Relaxed structures: Mg3CdS4

Biaxial strain was applied to Mg3CdS4 in the (111) plane. Positive strain is tensile. The atoms and the rest of the lattice relaxed, so that the only stress is the imposed one.

Mg3CdS4 (P-43m), relaxed in PBEsol (VASP):
{"group": "P-43m", "cell": {"a": 5.692}, "sites": [["Cd", "1b", 0.5, 0.5, 0.5], ["Mg", "3d", 0, 0, 0.5], ["S", "4e", 0.244, 0.244, 0.244]]}

Mg3CdS4 (P-43m), -1.5% biaxial strain in the (111) plane, relaxed in PBEsol (VASP):
{"group": "R3m", "cell": {"a": 7.929, "c": 9.986}, "sites": [["Cd", "3a", 0, 0, 0.0026], ["Mg", "9b", 0.1668, 0.3336, 0.335], ["S", "3a", 0, 0, 0.2544], ["S", "9b", 0.0082, 0.5041, 0.246]]}

Mg3CdS4 (P-43m), -3% biaxial strain in the (111) plane, relaxed in PBEsol (VASP):
{"group": "R3m", "cell": {"a": 7.808, "c": 10.114}, "sites": [["Cd", "3a", 0, 0, 0.5053], ["Mg", "9b", 0.167, 0.3341, 0.8366], ["S", "3a", 0, 0, 0.7529], ["S", "9b", 0.0082, 0.5041, 0.744]]}

Mg3CdS4 (P-43m), -4.5% biaxial strain in the (111) plane, relaxed in PBEsol (VASP):
{"group": "R3m", "cell": {"a": 7.688, "c": 10.239}, "sites": [["Cd", "3a", 0, 0, 0.5085], ["Mg", "9b", 0.1674, 0.3348, 0.8381], ["S", "3a", 0, 0, 0.7518], ["S", "9b", 0.0077, 0.5039, 0.7419]]}

Mg3CdS4 (P-43m), -4.5% biaxial strain in the (111) plane, other dimensions held, relaxed in PBEsol (VASP):
{"group": "R3m", "cell": {"a": 7.688, "c": 9.859}, "sites": [["Cd", "3a", 0, 0, 0.506], ["Mg", "9b", 0.1674, 0.3348, 0.836], ["S", "3a", 0, 0, 0.7547], ["S", "9b", 0.0082, 0.5041, 0.7437]]}
